Crystal record: SbTaO4 (Pc)

This crystal was modelled from AsTaO4 (Pc) by replacing As by Sb.

VASP relaxed the cell in PBEsol, with PBE PAW potentials (O, Sb, Ta_pv), a 520 eV cutoff, Gaussian smearing of 0.02 eV. That geometry also served for the hybrid HSE06@PBE (GPAW). A copy was also relaxed with the machine-learned potential MACE-MPA-0.

Computing times, on virtual CPUs of a shared Intel Xeon server
Method | k-points | One run
PBEsol (VASP) | 5×5×5 | not given
HSE06@PBE (GPAW) | 3×3×3 | 3.1 min on 4 CPUs
MACE-MPA-0 | n/a | under 1 s on 1 CPU
One run is the wall time to compute the 12-atom cell from scratch, at fixed geometry with those k-points, plus any analysis of its bands, orbitals and charges, which differs between methods.

A static permittivity above about 25 can be sensitive to the pseudopotential for Ta. Programs then differ by 10 to 40%, and two that agree can share an error.

The crystal is monoclinic (Pc). Its primitive cell in extended XYZ format, in Å:
12
Lattice="5.2321 0 0.1597 0 5.5608 0 -0.9267 0 5.3874" pbc="T T T"
O 0.367 4.904 4.654
O 0.941 2.287 4.206
O 3.102 3.292 3.978
O 3.321 0.488 3.413
O 0.83 0.657 1.96
O 1.404 3.274 1.513
O 3.565 2.268 1.284
O 3.784 5.073 0.72
Sb 5.069 1.103 0.341
Sb 4.606 4.458 3.035
Ta 2.135 1.849 2.737
Ta 1.672 3.712 5.431

Ta has 6 O at 1.93 to 2.13 Å; Sb has 3 O at 2.08 to 2.12 Å.

Band gap (eV): PBEsol gives 2.07, HSE06@PBE gives 3.44
Formation energy (eV/atom): PBEsol gives −2.255, MACE-MPA-0 gives −2.340
Volume per atom (Å³): PBEsol gives 13.13, MACE-MPA-0 gives 13.98
Mean static permittivity: PBEsol gives 34.4
Bulk modulus (GPa): PBEsol gives 68, MACE-MPA-0 gives 75
Harmonic-mean electron mass (m_e): PBEsol gives 1.390

In PBEsol the gap is indirect; the valence edge is mainly O p and Sb s; the conduction edge is mainly Ta d.

At 0 K, PBEsol finds no imaginary vibration at the zone centre.